Crystal record: Mo3CP2 (P-6m2)

This crystal was derived from W3CN2 (P-6m2; itself made from WN by substitution) by replacing W by Mo, then replacing N by P.

How was it computed?
GPAW relaxed the cell in PBE, with GPAW's PBE PAW data sets, plane waves to 850 eV, Gaussian smearing of 0.1 eV. A copy was also relaxed with the machine-learned potential PET-OMAD-S and LDA (VASP).

Computing times, on virtual CPUs of a shared server
Method | k-points | One run
PBE (GPAW) | 14×14×4 | 3.3 min on 2 CPUs
LDA (VASP) | 14×14×4 | not given
r2SCAN (VASP) | 14×14×4 | not given
PET-OMAD-S | n/a | under 1 s on 1 CPU
One run is the wall time to compute the 6-atom cell from scratch, at fixed geometry with those k-points, plus any analysis of its bands, orbitals and charges, which differs between methods.

The density of states is a broadened average over interpolated bands, and can be 20% or more from the value at the Fermi level itself. The formation energy's elemental references include diamond-cubic C and orthorhombic P.

Where are the atoms?
The crystal is hexagonal (P-6m2). Its primitive cell in extended XYZ format, in Å:
6
Lattice="3.1078 0 0 -1.5539 2.6914 0 0 0 9.3775" pbc="T T T"
C 1.554 0.897 0
P 1.554 0.897 3.02
P 1.554 0.897 6.358
Mo 0 0 1.385
Mo 0 0 4.689
Mo 0 0 7.992

What does the calculation predict?
Formation energy (eV/atom): PBE gives −0.416, LDA gives −0.487
Volume per atom (Å³): PBE gives 13.07, PET-OMAD-S gives 12.66, LDA gives 12.57
Bulk modulus (GPa): PET-OMAD-S gives 256
Density of states at E_F (states/eV per atom): PBE gives 0.41, LDA gives 0.39

It has no band gap in PBE, and the states at the Fermi level are mainly Mo d.

What is known of its stability?
At 0 K, PET-OMAD-S finds no imaginary vibration in a supercell of 24 atoms.